Triclinic Cd2MgZn3Se6 from first principles

Cd2MgZn3Se6 was modelled from CdZn2S3 (Cc) by replacing 25% of the Zn by Mg in an ordered pattern, then replacing S by Se.

How was it computed?
We optimised the atoms and lattice with plane-wave r2SCAN in our DFT code. We then ran the hybrid HSE06 (our DFT code) on the result. For comparison we relaxed it with PBEsol (our DFT code).

Computing times, on virtual CPUs of a shared Intel Xeon server
Method | k-points | One run
r2SCAN (our DFT code) | 4×4×4 | 4.7 min on 2 CPUs
PBEsol (our DFT code) | 4×4×4 | 7.4 min on 4 CPUs
MVS (VASP) | 4×4×4 | not given
r2SCAN+D3(BJ) (our DFT code) | 4×4×4 | 2.7 min on 4 CPUs
HSE06 (our DFT code) | 3×3×2 | 5 min on 2 CPUs
HSEsol (VASP) | 3×3×2 | not given
One run is the wall time to compute the 12-atom cell from scratch, at fixed geometry with those k-points, plus any analysis of its bands, orbitals and charges, which differs between methods.

Where are the atoms?
Triclinic, P1 (No. 1), with a = 7.182 Å, b = 7.183 Å, c = 7.187 Å, α = 60.0°, β = 80.3°, γ = 70.4°
Se (0.618, 0.528, 0.163), (0.134, 0.698, 0.826), (0.132, 0.392, 0.489), (0.631, 0.874, 0.521), (0.609, 0.230, 0.815), (0.111, 0.034, 0.187)
Mg (0.997, 0.419, 0.166)
Zn (0.498, 0.587, 0.829), (0.497, 0.254, 0.496), (0.999, 0.747, 0.508)
Cd (0.999, 0.087, 0.828), (0.500, 0.914, 0.174)

What does the calculation predict?
Property | r2SCAN | HSE06 | PBEsol
Band gap (eV) | 1.70 | 2.19 | 1.09
Formation energy (eV/atom) | −0.912 | n/a | −0.717
Volume per atom (Å³) | 25.21 | n/a | 24.76
Mean static permittivity | 9.2 | n/a | n/a
Harmonic-mean electron mass (m_e) | 0.131 | n/a | n/a

In r2SCAN the gap is direct; the valence edge is mainly Se p; the conduction edge is mainly Zn s and Se s.

What is known of its stability?
At 0 K, r2SCAN finds no imaginary vibration at the zone centre.